Monoclinic AgCd2GaO4 from first principles

AgCd2GaO4 was built from AgCd2FeO4 (P2; itself made from CdMnO2 by substitution) by replacing Fe by Ga.

Method
PBEsol: plane-wave DFT (VASP), gave the structure
MACE-MPA-0: machine-learned potential, relaxed for itself

Computing times, on virtual CPUs of a shared server
Method | k-points | One run
PBEsol (VASP) | 7×13×9 | 3.1 min on 6 CPUs
SCAN (VASP) | 7×13×9 | 3.5 min on 16 CPUs
MACE-MPA-0 | n/a | under 1 s on 1 CPU
One run is the wall time to compute the 8-atom cell from scratch, at fixed geometry with those k-points, plus any analysis of its bands, orbitals and charges, which differs between methods.

A machine-learned potential finds that this structure, once disturbed, distorts and gains at least 78 meV per atom.

Structure
The crystal is monoclinic (P2/m). Its primitive cell in POSCAR format:
AgCd2GaO4
1.0
7.5317 0 -0.7633
0 3.0849 0
-3.298 0 4.5694
O Ga Ag Cd
4 1 1 2
Direct
0.7843 0.25 0.5814
0.2009 0.75 0.827
0.2157 0.25 0.4186
0.7991 0.75 0.173
0 0.25 0.5
0.5 0.75 0.5
0 0.75 0
0.5 0.25 0

Cd has 6 O at 2.29 to 2.45 Å; Ga has 6 O at 1.97 to 2.09 Å; Ag has 4 O at 2.43 Å.

Properties
Method | Formation energy (eV/atom) | Volume per atom (Å³)
PBEsol | −1.014 | 12.30
MACE-MPA-0 | n/a | 13.02

It has no band gap in PBEsol.

Stability
At 0 K, MACE-MPA-0 finds it unstable against strain.